Relaxed structures: TiAl3

In TiAl3, one Al atom in 27 (site 1 of 2) was replaced by Li, Mn or Cu. All runs used one cell of 36 atoms, in which the atoms and the lattice relaxed.

Li substituting for Al (site 1 of 2) in TiAl3 (I4/mmm), 1 in 27, relaxed in r2SCAN:
{"group": "I4/mmm", "cell": {"a": 11.505, "c": 8.53}, "sites": [["Al", "4d", 0, 0.5, 0.25], ["Al", "8h", 0.1649, 0.1649, 0], ["Al", "8j", 0, 0.332, 0.5], ["Al", "16k", 0.1663, 0.3337, 0.25], ["Al", "16n", 0, 0.166, 0.2537], ["Li", "2b", 0, 0, 0.5], ["Ti", "2a", 0, 0, 0], ["Ti", "8h", 0.1705, 0.1705, 0.5], ["Ti", "8i", 0, 0.3331, 0]]}

Li substituting for Al (site 1 of 2) in TiAl3 (I4/mmm), 1 in 27, relaxed in PBEsol:
{"group": "I4/mmm", "cell": {"a": 11.48, "c": 8.517}, "sites": [["Al", "4d", 0, 0.5, 0.25], ["Al", "8h", 0.1648, 0.1648, 0.5], ["Al", "8i", 0, 0.3321, 0], ["Al", "16k", 0.1663, 0.3337, 0.25], ["Al", "16n", 0, 0.1659, 0.2457], ["Li", "2a", 0, 0, 0], ["Ti", "2b", 0, 0, 0.5], ["Ti", "8h", 0.1706, 0.1706, 0], ["Ti", "8j", 0, 0.333, 0.5]]}

Li substituting for Al (site 1 of 2) in TiAl3 (I4/mmm), 1 in 27, relaxed in HSE06:
{"group": "I4/mmm", "cell": {"a": 11.489, "c": 8.559}, "sites": [["Al", "4d", 0, 0.5, 0.25], ["Al", "8h", 0.1644, 0.1644, 0.5], ["Al", "8i", 0, 0.3318, 0], ["Al", "16k", 0.1663, 0.3337, 0.25], ["Al", "16n", 0, 0.1657, 0.2451], ["Li", "2a", 0, 0, 0], ["Ti", "2b", 0, 0, 0.5], ["Ti", "8h", 0.1711, 0.1711, 0], ["Ti", "8j", 0, 0.333, 0.5]]}

Mn substituting for Al (site 1 of 2) in TiAl3 (I4/mmm), 1 in 27, spin-polarized, relaxed in r2SCAN:
{"group": "I4/mmm", "cell": {"a": 11.508, "c": 8.514}, "sites": [["Al", "4d", 0, 0.5, 0.25], ["Al", "8h", 0.1651, 0.1651, 0.5], ["Al", "8i", 0, 0.3334, 0], ["Al", "16k", 0.1662, 0.3338, 0.25], ["Al", "16n", 0, 0.1658, 0.2449], ["Mn", "2a", 0, 0, 0], ["Ti", "2b", 0, 0, 0.5], ["Ti", "8h", 0.1704, 0.1704, 0], ["Ti", "8j", 0, 0.3326, 0.5]]}

Mn substituting for Al (site 1 of 2) in TiAl3 (I4/mmm), 1 in 27, spin-polarized, relaxed in PBEsol:
{"group": "I4/mmm", "cell": {"a": 11.47, "c": 8.482}, "sites": [["Al", "4d", 0, 0.5, 0.25], ["Al", "8h", 0.1653, 0.1653, 0.5], ["Al", "8i", 0, 0.334, 0], ["Al", "16k", 0.1663, 0.3337, 0.25], ["Al", "16n", 0, 0.165, 0.2433], ["Mn", "2a", 0, 0, 0], ["Ti", "2b", 0, 0, 0.5], ["Ti", "8h", 0.169, 0.169, 0], ["Ti", "8j", 0, 0.3322, 0.5]]}

Mn substituting for Al (site 1 of 2) in TiAl3 (I4/mmm), 1 in 27, spin-polarized, relaxed in HSE06:
{"group": "I4/mmm", "cell": {"a": 11.505, "c": 8.565}, "sites": [["Al", "4d", 0, 0.5, 0.25], ["Al", "8h", 0.165, 0.165, 0.5], ["Al", "8i", 0, 0.3336, 0], ["Al", "16k", 0.166, 0.334, 0.25], ["Al", "16n", 0, 0.1664, 0.2456], ["Mn", "2a", 0, 0, 0], ["Ti", "2b", 0, 0, 0.5], ["Ti", "8h", 0.1712, 0.1712, 0], ["Ti", "8j", 0, 0.3322, 0.5]]}

Cu substituting for Al (site 1 of 2) in TiAl3 (I4/mmm), 1 in 27, relaxed in r2SCAN:
{"group": "I4/mmm", "cell": {"a": 11.474, "c": 8.525}, "sites": [["Al", "4d", 0, 0.5, 0.25], ["Al", "8h", 0.165, 0.165, 0.5], ["Al", "8i", 0, 0.3325, 0], ["Al", "16k", 0.1665, 0.3335, 0.25], ["Al", "16n", 0, 0.1648, 0.2443], ["Cu", "2a", 0, 0, 0], ["Ti", "2b", 0, 0, 0.5], ["Ti", "8h", 0.1691, 0.1691, 0], ["Ti", "8j", 0, 0.3335, 0.5]]}

Cu substituting for Al (site 1 of 2) in TiAl3 (I4/mmm), 1 in 27, relaxed in PBEsol:
{"group": "I4/mmm", "cell": {"a": 11.45, "c": 8.512}, "sites": [["Al", "4d", 0, 0.5, 0.25], ["Al", "8h", 0.1649, 0.1649, 0], ["Al", "8j", 0, 0.3325, 0.5], ["Al", "16k", 0.1665, 0.3335, 0.25], ["Al", "16n", 0, 0.1647, 0.2563], ["Cu", "2b", 0, 0, 0.5], ["Ti", "2a", 0, 0, 0], ["Ti", "8h", 0.1692, 0.1692, 0.5], ["Ti", "8i", 0, 0.3334, 0]]}

Cu substituting for Al (site 1 of 2) in TiAl3 (I4/mmm), 1 in 27, relaxed in HSE06:
{"group": "I4/mmm", "cell": {"a": 11.46, "c": 8.565}, "sites": [["Al", "4d", 0, 0.5, 0.25], ["Al", "8h", 0.1645, 0.1645, 0], ["Al", "8j", 0, 0.3323, 0.5], ["Al", "16k", 0.1664, 0.3336, 0.25], ["Al", "16n", 0, 0.1649, 0.2564], ["Cu", "2b", 0, 0, 0.5], ["Ti", "2a", 0, 0, 0], ["Ti", "8h", 0.1701, 0.1701, 0.5], ["Ti", "8i", 0, 0.3335, 0]]}
